Crystal record: LuIn3Se6 (R3)

This crystal was modelled from Sc2Se3 (R-3) by replacing Sc by Lu, then replacing 75% of the Lu by In in an ordered pattern.

The geometry is from r2SCAN (VASP, 500 eV cutoff) under symmetry constraints. Single-point runs followed with the hybrid HSE06 (VASP) and LAK (VASP). Values from PBEsol (VASP) follow a separate relaxation.

Computing times, on virtual CPUs of a shared Intel Xeon server
Method | k-points | One run
r2SCAN (VASP) | 5×5×5 | not given
r2SCAN (GPAW) | 5×5×5 | 10 min on 8 CPUs
PBEsol (VASP) | 5×5×5 | not given
LAK (VASP) | 5×5×5 | not given
mTASK (VASP) | 5×5×5 | not given
HSE06 (VASP) | 3×3×3 | not given
One run is the wall time to compute the 10-atom cell from scratch, at fixed geometry with those k-points, plus any analysis of its bands, orbitals and charges, which differs between methods.

data_LuIn3Se6
_symmetry_space_group_name_H-M 'R3'
_symmetry_Int_Tables_number 146
_cell_length_a 6.907
_cell_length_b 6.907
_cell_length_c 19.494
_cell_angle_alpha 90
_cell_angle_beta 90
_cell_angle_gamma 120
loop_
_atom_site_label
_atom_site_fract_x
_atom_site_fract_y
_atom_site_fract_z
In1 0 0 0.0007
In2 0 0 0.5025
Lu1 0 0 0.18
In3 0 0 0.8185
Se1 0.015 0.3293 0.0866
Se2 0.6504 0.0125 0.2462

Property | Method and value
Band gap (eV) | r2SCAN gives 0.56, HSE06 gives 0.87, PBEsol gives 0.19, LAK gives 0.93
Formation energy (eV/atom) | r2SCAN gives −0.960, PBEsol gives −0.749
Volume per atom (Å³) | r2SCAN gives 26.85, PBEsol gives 26.34
Harmonic-mean electron mass (m_e) | r2SCAN gives 0.087
Harmonic-mean hole mass (m_e) | r2SCAN gives 0.80

In r2SCAN the gap is nearly direct; the valence edge is mainly Se p; the conduction edge is mainly In s and Se p.

Its r2SCAN energy of mixing from Lu2Se3 and In2Se3 in the R-3 structure is +33 meV/atom.